Relaxed structures: Ga3Al4P6As

In Ga3Al4P6As, every As atom was replaced by N or Sb. Each began in the structure of Ga3Al4P6As, and the atoms and the lattice relaxed within its symmetry.

Ga3Al4P6As (R3m), relaxed in r2SCAN (VASP):
{"group": "R3m", "cell": {"a": 3.885, "c": 66.587}, "sites": [["Al", "3a", 0, 0, 0.1436], ["Al", "3a", 0, 0, 0.2854], ["Al", "3a", 0, 0, 0.8576], ["Al", "3a", 0, 0, 0.9993], ["As", "3a", 0, 0, 0.3929], ["Ga", "3a", 0, 0, 0.4297], ["Ga", "3a", 0, 0, 0.5714], ["Ga", "3a", 0, 0, 0.7131], ["P", "3a", 0, 0, 0.108], ["P", "3a", 0, 0, 0.2498], ["P", "3a", 0, 0, 0.5359], ["P", "3a", 0, 0, 0.6776], ["P", "3a", 0, 0, 0.8219], ["P", "3a", 0, 0, 0.9637]]}

Ga3Al4P6N (R3m), relaxed in PBEsol (Quantum ESPRESSO):
{"group": "R3m", "cell": {"a": 3.774, "c": 64.813}, "sites": [["Al", "3a", 0, 0, 0.0032], ["Al", "3a", 0, 0, 0.1395], ["Al", "3a", 0, 0, 0.2871], ["Al", "3a", 0, 0, 0.8556], ["Ga", "3a", 0, 0, 0.4235], ["Ga", "3a", 0, 0, 0.5713], ["Ga", "3a", 0, 0, 0.7189], ["N", "3a", 0, 0, 0.3934], ["P", "3a", 0, 0, 0.1032], ["P", "3a", 0, 0, 0.2508], ["P", "3a", 0, 0, 0.5351], ["P", "3a", 0, 0, 0.6825], ["P", "3a", 0, 0, 0.8192], ["P", "3a", 0, 0, 0.9667]]}

Ga3Al4P6Sb (R3m), relaxed in r2SCAN (VASP):
{"group": "R3m", "cell": {"a": 3.93, "c": 67.485}, "sites": [["Al", "3a", 0, 0, 0.0024], ["Al", "3a", 0, 0, 0.1415], ["Al", "3a", 0, 0, 0.7155], ["Al", "3a", 0, 0, 0.8546], ["Ga", "3a", 0, 0, 0.2898], ["Ga", "3a", 0, 0, 0.4286], ["Ga", "3a", 0, 0, 0.5678], ["P", "3a", 0, 0, 0.0376], ["P", "3a", 0, 0, 0.1767], ["P", "3a", 0, 0, 0.3246], ["P", "3a", 0, 0, 0.4637], ["P", "3a", 0, 0, 0.7506], ["P", "3a", 0, 0, 0.8898], ["Sb", "3a", 0, 0, 0.6068]]}

Ga3Al4P6Sb (R3m), relaxed in PBEsol (Quantum ESPRESSO):
{"group": "R3m", "cell": {"a": 3.92, "c": 67.367}, "sites": [["Al", "3a", 0, 0, 0.1454], ["Al", "3a", 0, 0, 0.2844], ["Al", "3a", 0, 0, 0.8585], ["Al", "3a", 0, 0, 0.9975], ["Ga", "3a", 0, 0, 0.4324], ["Ga", "3a", 0, 0, 0.5714], ["Ga", "3a", 0, 0, 0.7101], ["P", "3a", 0, 0, 0.1103], ["P", "3a", 0, 0, 0.2493], ["P", "3a", 0, 0, 0.5363], ["P", "3a", 0, 0, 0.6754], ["P", "3a", 0, 0, 0.8233], ["P", "3a", 0, 0, 0.9623], ["Sb", "3a", 0, 0, 0.3934]]}

Ga3Al4P6Sb (R3m), held on the lattice of Ga3Al4P6As, relaxed in r2SCAN (VASP):
{"group": "R3m", "cell": {"a": 3.885, "c": 66.579}, "sites": [["Al", "3a", 0, 0, 0.0024], ["Al", "3a", 0, 0, 0.1415], ["Al", "3a", 0, 0, 0.7155], ["Al", "3a", 0, 0, 0.8546], ["Ga", "3a", 0, 0, 0.2899], ["Ga", "3a", 0, 0, 0.4286], ["Ga", "3a", 0, 0, 0.5676], ["P", "3a", 0, 0, 0.0377], ["P", "3a", 0, 0, 0.1768], ["P", "3a", 0, 0, 0.3247], ["P", "3a", 0, 0, 0.4638], ["P", "3a", 0, 0, 0.7506], ["P", "3a", 0, 0, 0.8897], ["Sb", "3a", 0, 0, 0.6066]]}

Ga3Al4P6Sb (R3m), held on the lattice of Ga3Al4P6As, relaxed in PBEsol (Quantum ESPRESSO):
{"group": "R3m", "cell": {"a": 3.88, "c": 66.494}, "sites": [["Al", "3a", 0, 0, 0.1455], ["Al", "3a", 0, 0, 0.2844], ["Al", "3a", 0, 0, 0.8585], ["Al", "3a", 0, 0, 0.9975], ["Ga", "3a", 0, 0, 0.4325], ["Ga", "3a", 0, 0, 0.5714], ["Ga", "3a", 0, 0, 0.71], ["P", "3a", 0, 0, 0.1102], ["P", "3a", 0, 0, 0.2493], ["P", "3a", 0, 0, 0.5363], ["P", "3a", 0, 0, 0.6753], ["P", "3a", 0, 0, 0.8232], ["P", "3a", 0, 0, 0.9623], ["Sb", "3a", 0, 0, 0.3935]]}
